Relaxed structures: BaMg3Se4

In BaMg3Se4, every Se atom was replaced by S or Te. Each began in the structure of BaMg3Se4, and the atoms and the lattice relaxed within its symmetry.

BaMg3Se4 (P63/mmc), relaxed in r2SCAN (our DFT code):
{"group": "P6_3/mmc", "cell": {"a": 4.038, "c": 26.994}, "sites": [["Ba", "2c", "1/3", "2/3", 0.25], ["Mg", "2a", 0, 0, 0], ["Mg", "4f", "1/3", "2/3", 0.6147], ["Se", "4e", 0, 0, 0.1697], ["Se", "4f", "1/3", "2/3", 0.0572]]}

BaMg3Se4 (P63/mmc), relaxed in LDA (GPAW):
{"group": "P6_3/mmc", "cell": {"a": 3.974, "c": 26.505}, "sites": [["Ba", "2c", "1/3", "2/3", 0.25], ["Mg", "2a", 0, 0, 0], ["Mg", "4f", "1/3", "2/3", 0.6149], ["Se", "4e", 0, 0, 0.1696], ["Se", "4f", "1/3", "2/3", 0.0573]]}

BaMg3Se4 (P63/mmc), relaxed in BEEF-vdW (VASP):
{"group": "P6_3/mmc", "cell": {"a": 4.079, "c": 27.206}, "sites": [["Ba", "2c", "1/3", "2/3", 0.25], ["Mg", "2a", 0, 0, 0], ["Mg", "4f", "1/3", "2/3", 0.615], ["Se", "4e", 0, 0, 0.1699], ["Se", "4f", "1/3", "2/3", 0.0573]]}

BaMg3S4 (P63/mmc), relaxed in PBEsol (our DFT code):
{"group": "P6_3/mmc", "cell": {"a": 3.829, "c": 25.543}, "sites": [["Ba", "2c", "1/3", "2/3", 0.25], ["Mg", "2a", 0, 0, 0], ["Mg", "4f", "1/3", "2/3", 0.6144], ["S", "4e", 0, 0, 0.1696], ["S", "4f", "1/3", "2/3", 0.0571]]}

BaMg3S4 (P63/mmc), relaxed in BEEF-vdW (VASP):
{"group": "P6_3/mmc", "cell": {"a": 3.879, "c": 25.918}, "sites": [["Ba", "2c", "1/3", "2/3", 0.25], ["Mg", "2a", 0, 0, 0], ["Mg", "4f", "1/3", "2/3", 0.6142], ["S", "4e", 0, 0, 0.1692], ["S", "4f", "1/3", "2/3", 0.057]]}

BaMg3Te4 (P63/mmc), relaxed in PBEsol (our DFT code):
{"group": "P6_3/mmc", "cell": {"a": 4.318, "c": 28.851}, "sites": [["Ba", "2c", "1/3", "2/3", 0.25], ["Mg", "2a", 0, 0, 0], ["Mg", "4f", "1/3", "2/3", 0.6161], ["Te", "4e", 0, 0, 0.1711], ["Te", "4f", "1/3", "2/3", 0.0578]]}

BaMg3Te4 (P63/mmc), relaxed in LDA (GPAW):
{"group": "P6_3/mmc", "cell": {"a": 4.274, "c": 28.599}, "sites": [["Ba", "2c", "1/3", "2/3", 0.25], ["Mg", "2a", 0, 0, 0], ["Mg", "4f", "1/3", "2/3", 0.6159], ["Te", "4e", 0, 0, 0.1707], ["Te", "4f", "1/3", "2/3", 0.0577]]}

BaMg3Te4 (P63/mmc), relaxed in BEEF-vdW (VASP):
{"group": "P6_3/mmc", "cell": {"a": 4.4, "c": 29.423}, "sites": [["Ba", "2c", "1/3", "2/3", 0.25], ["Mg", "2a", 0, 0, 0], ["Mg", "4f", "1/3", "2/3", 0.6159], ["Te", "4e", 0, 0, 0.1708], ["Te", "4f", "1/3", "2/3", 0.0577]]}

BaMg3S4 (P63/mmc), held on the lattice of BaMg3Se4, relaxed in r2SCAN (our DFT code):
{"group": "P6_3/mmc", "cell": {"a": 4.038, "c": 26.996}, "sites": [["Ba", "2c", "1/3", "2/3", 0.25], ["Mg", "2a", 0, 0, 0], ["Mg", "4f", "1/3", "2/3", 0.6148], ["S", "4e", 0, 0, 0.1702], ["S", "4f", "1/3", "2/3", 0.0573]]}

BaMg3S4 (P63/mmc), held on the lattice of BaMg3Se4, relaxed in PBEsol (our DFT code):
{"group": "P6_3/mmc", "cell": {"a": 4.013, "c": 26.723}, "sites": [["Ba", "2c", "1/3", "2/3", 0.25], ["Mg", "2a", 0, 0, 0], ["Mg", "4f", "1/3", "2/3", 0.6153], ["S", "4e", 0, 0, 0.1709], ["S", "4f", "1/3", "2/3", 0.0575]]}

BaMg3S4 (P63/mmc), held on the lattice of BaMg3Se4, relaxed in BEEF-vdW (VASP):
{"group": "P6_3/mmc", "cell": {"a": 4.079, "c": 27.207}, "sites": [["Ba", "2c", "1/3", "2/3", 0.25], ["Mg", "2a", 0, 0, 0], ["Mg", "4f", "1/3", "2/3", 0.615], ["S", "4e", 0, 0, 0.1705], ["S", "4f", "1/3", "2/3", 0.0574]]}
